Computed properties of Pd8SnSb2 (C2/m)

The starting structure is a calculated one from the Alexandria database (agm003528880).

How was it computed?
The geometry is from r2SCAN (our DFT code, 500 eV cutoff) under symmetry constraints. Single-point runs followed with the hybrid HSE06 (our DFT code). Values from PBEsol (our DFT code) and the machine-learned potential PET-MAD-S 1.6 follow a separate relaxation.

Computing times, on virtual CPUs of a shared Intel Xeon server
Method | k-points | One run
r2SCAN (our DFT code) | 8×6×8 | 2.4 min on 6 CPUs
r2SCAN (VASP) | 8×6×8 | not given
PBEsol (our DFT code) | 8×6×8 | 78 s on 6 CPUs
HSE06 (our DFT code) | 8×6×8 | 9.2 min on 16 CPUs
PET-MAD-S 1.6 | n/a | under 1 s on 1 CPU
One run is the wall time to compute the 11-atom cell from scratch, at fixed geometry with those k-points, plus any analysis of its bands, orbitals and charges, which differs between methods.

HSE06 tends to make a metal's bands too wide and its moments too large, so a GGA is often nearer to measurement. The density of states is a broadened average over interpolated bands, and can be 20% or more from the value at the Fermi level itself.

Where are the atoms?
The crystal is monoclinic (C2/m). Its primitive cell in POSCAR format:
Pd8SnSb2
1.0
0 4.159 0
-2.2563 0 6.0121
7.3917 -2.0795 -0.0218
Pd Sn Sb
8 1 2
Direct
0.0893 0.4528 0.1787
0.9107 0.5472 0.8213
0.1722 0.9313 0.3444
0.8278 0.0687 0.6556
0.3339 0.7612 0.6677
0.6661 0.2388 0.3323
0.4689 0.2431 0.9378
0.5311 0.7569 0.0622
0 0 0
0.3075 0.3293 0.6149
0.6925 0.6707 0.3851

What does the calculation predict?
Property | Method and value
Formation energy (eV/atom) | r2SCAN gives −0.446, PBEsol gives −0.457, PET-MAD-S 1.6 gives −0.448
Volume per atom (Å³) | r2SCAN gives 16.78, PBEsol gives 16.31, PET-MAD-S 1.6 gives 16.77
Bulk modulus (GPa) | PBEsol gives 157, PET-MAD-S 1.6 gives 129
Density of states within 0.4 eV of E_F (states/eV per atom) | r2SCAN gives 0.37, HSE06 gives 0.30, PBEsol gives 0.41
Shear modulus (GPa) | PBEsol gives 37, PET-MAD-S 1.6 gives 32
Debye temperature from elasticity (K) | PBEsol gives 241, PET-MAD-S 1.6 gives 226

It has no band gap in r2SCAN. It has none in HSE06 either.

What is known of its stability?
At 0 K, PBEsol finds no imaginary vibration at the zone centre.